Computed properties of Rh3Co7Ru2 (P321)

This crystal was modelled from RhCo3 (P-6m2; itself made from Co by substitution) by replacing 22.2% of the Co by Ru in an ordered pattern.

PBEsol: plane-wave DFT (VASP), gave the structure
SevenNet-0: machine-learned potential, relaxed for itself

Computing times, on virtual CPUs of a shared server
Method | k-points | One run
PBEsol (VASP) | 9×9×4 | 3.2 min on 6 CPUs
SevenNet-0 | n/a | under 1 s on 1 CPU
One run is the wall time to compute the 12-atom cell from scratch, at fixed geometry with those k-points, plus any analysis of its bands, orbitals and charges, which differs between methods.

The density of states is a broadened average over interpolated bands, and can be 20% or more from the value at the Fermi level itself. The spins were started parallel, and another order may lie lower.

The crystal is trigonal (P321). Its primitive cell in extended XYZ format, in Å:
12
Lattice="0 4.4552 0 -3.8583 2.2276 0 0 0 8.1436" pbc="T T T"
Ru 0 1.485 6.019
Ru -1.286 3.713 2.125
Co -1.286 3.713 6.005
Co -2.572 1.485 6.028
Co 0 1.485 2.139
Co -2.572 1.485 2.116
Co -2.572 2.944 4.072
Co -3.836 5.211 4.072
Co -1.309 0.755 4.072
Rh -2.572 2.955 0
Rh -3.845 5.205 0
Rh -1.299 0.75 0

Property | PBEsol | SevenNet-0
Formation energy (eV/atom) | 0.107 | 0.100
Spin moment per atom (μB) | 0.71 | n/a
Volume per atom (Å³) | 11.67 | 12.30
Bulk modulus (GPa) | n/a | 240
Density of states within 0.4 eV of E_F (states/eV per atom) | 1.38 | n/a

It has no band gap in PBEsol, and the states at the Fermi level are mainly Co d and Rh d.

At 0 K, SevenNet-0 finds no imaginary vibration in a supercell of 48 atoms. In PBEsol it is unstable against its elements.